Relaxed structures: Pt2NiCuAl5

Films of Pt2NiCuAl5 with (11-20) faces were cut to different thicknesses. Each has the bulk's composition, and bare surfaces. The in-plane lattice was held at the bulk's, and all atoms relaxed.

The (11-20) surface of Pt2NiCuAl5 (P3m1), 4.0 Å film, relaxed in PBEsol (Quantum ESPRESSO):
18
Lattice="10.2487 0 0 0 7.0008 0 0 0 15.0243" pbc="T T F"
Ni 7.682 3.397 6.362
Al 1.026 5.754 6.416
Pt 7.049 0.937 6.484
Al 6.094 5.556 6.456
Al 4.616 0.921 6.563
Pt 3.576 5.665 6.603
Al 2.422 3.511 6.766
Al 8.649 5.64 6.837
Cu 10.129 3.622 6.857
Cu 10.129 0.121 8.167
Al 8.649 2.14 8.187
Al 2.422 0.011 8.258
Pt 3.576 2.165 8.421
Al 4.616 4.421 8.462
Pt 7.049 4.438 8.541
Al 6.094 2.056 8.568
Al 1.026 2.254 8.608
Ni 7.682 6.898 8.662

The (11-20) surface of Pt2NiCuAl5 (P3m1), 6.1 Å film, relaxed in PBEsol (Quantum ESPRESSO):
27
Lattice="10.2487 0 0 0 7.0008 0 0 0 17.0485" pbc="T T F"
Al 4.185 1.183 6.307
Pt 6.643 1.305 6.35
Al 2.575 3.427 6.441
Pt 3.416 5.793 6.499
Cu 0.068 3.446 6.612
Al 0.937 5.698 6.663
Al 5.938 6.049 6.709
Ni 7.93 3.414 6.783
Al 9.059 1.362 7.009
Al 6.185 2.226 8.524
Al 1.031 2.299 8.524
Pt 3.553 2.251 8.524
Al 4.258 4.618 8.524
Pt 6.727 4.674 8.524
Al 9.24 4.704 8.524
Cu 0.078 6.968 8.524
Al 2.594 6.95 8.524
Ni 7.818 6.969 8.524
Al 9.059 1.362 10.039
Ni 7.93 3.414 10.265
Al 5.938 6.049 10.34
Cu 0.068 3.446 10.437
Al 0.937 5.698 10.386
Pt 3.416 5.793 10.55
Al 2.575 3.427 10.608
Al 4.185 1.183 10.742
Pt 6.643 1.305 10.698

The (11-20) surface of Pt2NiCuAl5 (P3m1), 8.1 Å film, relaxed in PBEsol (Quantum ESPRESSO):
36
Lattice="10.2487 0 0 0 7.0008 0 0 0 19.0728" pbc="T T F"
Al 4.271 1.162 6.327
Pt 6.712 1.229 6.331
Al 2.477 3.527 6.486
Pt 3.416 5.834 6.515
Cu 0.007 3.511 6.646
Ni 7.878 3.438 6.731
Al 0.911 5.757 6.657
Al 5.982 5.971 6.692
Al 9.054 1.408 7.095
Al 6.095 2.245 8.433
Pt 3.465 2.281 8.415
Pt 6.755 4.638 8.54
Al 4.292 4.651 8.543
Cu 0.065 6.972 8.549
Al 0.948 2.303 8.573
Al 9.25 4.691 8.625
Al 2.572 6.945 8.553
Ni 7.838 6.945 8.564
Al 9.25 1.19 10.447
Pt 6.755 1.137 10.533
Al 4.292 1.151 10.529
Al 2.572 3.445 10.52
Ni 7.838 3.445 10.509
Cu 0.065 3.471 10.524
Al 0.948 5.804 10.499
Al 6.095 5.746 10.639
Pt 3.465 5.781 10.658
Al 9.054 4.908 11.977
Ni 7.878 6.939 12.341
Cu 0.007 0.01 12.427
Al 0.911 2.257 12.415
Al 5.982 2.471 12.381
Al 2.477 0.027 12.587
Pt 3.416 2.334 12.557
Al 4.271 4.663 12.746
Pt 6.712 4.729 12.742
